Relaxed structures: Cs2PbSnI6

Biaxial strain was applied to Cs2PbSnI6 in the (001) plane. Positive strain is tensile. The atoms and the rest of the lattice relaxed, so that the only stress is the imposed one.

Cs2PbSnI6 (P4/m), -1% biaxial strain in the (001) plane, relaxed in PBEsol (GPAW):
{"group": "P4/m", "cell": {"a": 8.474, "c": 6.348}, "sites": [["Cs", "2e", 0, 0.5, 0], ["I", "1a", 0, 0, 0], ["I", "1c", 0.5, 0.5, 0], ["I", "4k", 0.1842, 0.3209, 0.5], ["Pb", "1b", 0, 0, 0.5], ["Sn", "1d", 0.5, 0.5, 0.5]]}

Cs2PbSnI6 (P4/m), -2% biaxial strain in the (001) plane, relaxed in PBEsol (GPAW):
{"group": "P4/m", "cell": {"a": 8.389, "c": 6.379}, "sites": [["Cs", "2e", 0, 0.5, 0], ["I", "1a", 0, 0, 0], ["I", "1c", 0.5, 0.5, 0], ["I", "4k", 0.1804, 0.3247, 0.5], ["Pb", "1b", 0, 0, 0.5], ["Sn", "1d", 0.5, 0.5, 0.5]]}

Cs2PbSnI6 (P4/m), -3% biaxial strain in the (001) plane, relaxed in PBEsol (GPAW):
{"group": "P4/m", "cell": {"a": 8.303, "c": 6.411}, "sites": [["Cs", "2e", 0, 0.5, 0], ["I", "1a", 0, 0, 0], ["I", "1c", 0.5, 0.5, 0], ["I", "4k", 0.177, 0.3281, 0.5], ["Pb", "1b", 0, 0, 0.5], ["Sn", "1d", 0.5, 0.5, 0.5]]}

Cs2PbSnI6 (P4/m), -3% biaxial strain in the (001) plane, other dimensions held, relaxed in PBEsol (GPAW):
{"group": "P4/m", "cell": {"a": 8.303, "c": 6.318}, "sites": [["Cs", "2e", 0, 0.5, 0], ["I", "1a", 0, 0, 0], ["I", "1c", 0.5, 0.5, 0], ["I", "4k", 0.1785, 0.3267, 0.5], ["Pb", "1b", 0, 0, 0.5], ["Sn", "1d", 0.5, 0.5, 0.5]]}
